Crystal record: CoAl7 (C2/m)

The starting structure is that of Al (Fm-3m), with 1/8 of the Al replaced by Co in one ordered arrangement.

Method
We optimised the atoms and lattice with plane-wave PBEsol in VASP, keeping the symmetry. For comparison we relaxed it with the machine-learned potential PET-OMat-S.

Computing times, on virtual CPUs of a shared server
Method | k-points | One run
PBEsol (VASP) | 12×7×12 | 4.9 min on 2 CPUs
PET-OMat-S | n/a | under 1 s on 1 CPU
One run is the wall time to compute the 8-atom cell from scratch, at fixed geometry with those k-points, plus any analysis of its bands, orbitals and charges, which differs between methods.

The density of states is a broadened average over interpolated bands, and can be 20% or more from the value at the Fermi level itself. The properties listed below are for a state with no moment on Co.

Structure
The crystal is monoclinic (C2/m). Its primitive cell in JSON:
{"lattice_angstrom": [[0.0, 2.8372, 0.0], [-0.4232, 0.0, 4.7136], [8.8701, -1.4186, -0.02]], "species": ["Al", "Al", "Al", "Al", "Al", "Al", "Al", "Co"], "fractional": [[0.7503, 0.7462, 0.5006], [0.2497, 0.2538, 0.4994], [0.6132, 0.3888, 0.2265], [0.3868, 0.6112, 0.7735], [0.1223, 0.8758, 0.2447], [0.5, 0.0, 0.0], [0.8777, 0.1242, 0.7553], [0.0, 0.5, 0.0]]}

Stability
At 0 K, PBEsol finds no imaginary vibration at the zone centre.

Properties
Formation energy (eV/atom): PBEsol gives −0.085, PET-OMat-S gives −0.082
Volume per atom (Å³): PBEsol gives 14.83, PET-OMat-S gives 15.09
Bulk modulus (GPa): PET-OMat-S gives 96
Density of states at E_F (states/eV per atom): PBEsol gives 0.46
Highest phonon at Γ (cm⁻¹): PBEsol gives 417, PET-OMat-S gives 401

It has no band gap in PBEsol, and the states at the Fermi level are mainly Co d and Al p.